Computed properties of La6AlTe2 (P-62m)

The starting structure is a calculated one from the Alexandria database (agm002197792).

Method
r2SCAN: meta-GGA DFT (our DFT code), gave the structure
HSE06: hybrid DFT (our DFT code), at the r2SCAN geometry
PBEsol: plane-wave DFT (our DFT code), relaxed for itself
PET-MAD-S 1.6: machine-learned potential, relaxed for itself

Computing times, on virtual CPUs of a shared AMD EPYC server
Method | k-points | One run
r2SCAN (our DFT code) | 4×4×7 | 60 s on 1 CPU
r2SCAN (VASP) | 4×4×7 | not given
PBEsol (our DFT code) | 4×4×7 | 41 s on 1 CPU
MS-PBEl (VASP) | 4×4×7 | not given
r2SCAN+D3(BJ)-ATM (our DFT code) | 4×4×7 | 43 s on 1 CPU
HSE06 (our DFT code) | 4×4×7 | 68 s on 6 CPUs
HISS (our DFT code) | 4×4×7 | 60 s on 6 CPUs
PET-MAD-S 1.6 | n/a | under 1 s on 1 CPU
One run is the wall time to compute the 9-atom cell from scratch, at fixed geometry with those k-points, plus any analysis of its bands, orbitals and charges, which differs between methods.

HSE06 tends to make a metal's bands too wide and its moments too large, so a GGA is often nearer to measurement. The density of states is a broadened average over interpolated bands, and can be 20% or more from the value at the Fermi level itself.

Properties
Property | Method and value
Formation energy (eV/atom) | r2SCAN gives −0.879, PBEsol gives −0.774, PET-MAD-S 1.6 gives −0.867
Volume per atom (Å³) | r2SCAN gives 32.55, PBEsol gives 30.66, PET-MAD-S 1.6 gives 32.51
Bulk modulus (GPa) | PBEsol gives 52, PET-MAD-S 1.6 gives 42
Density of states at E_F (states/eV per atom) | r2SCAN gives 1.22, HSE06 gives 1.08, PBEsol gives 1.24
Shear modulus (GPa) | PBEsol gives 19, PET-MAD-S 1.6 gives 13
Debye temperature from elasticity (K) | PBEsol gives 181, PET-MAD-S 1.6 gives 151
Highest phonon at Γ (cm⁻¹) | PBEsol gives 296, PET-MAD-S 1.6 gives 258

It has no band gap in r2SCAN, and the states at the Fermi level are mainly La d. It has none in HSE06 or HISS either.

Stability
At 0 K, PBEsol finds it unstable, with imaginary vibration at the zone centre (down to 29i cm⁻¹).

Structure
The crystal is hexagonal (P-62m). Its primitive cell in extended XYZ format, in Å:
9
Lattice="8.745 0 0 -4.3725 7.5734 0 0 0 4.4227" pbc="T T T"
Al 0 0 0
Te 0 5.049 2.211
Te 4.373 2.524 2.211
La 3.695 0 0
La 2.525 4.374 0
La -1.847 3.2 0
La 6.575 0 2.211
La 1.085 1.879 2.211
La -3.287 5.694 2.211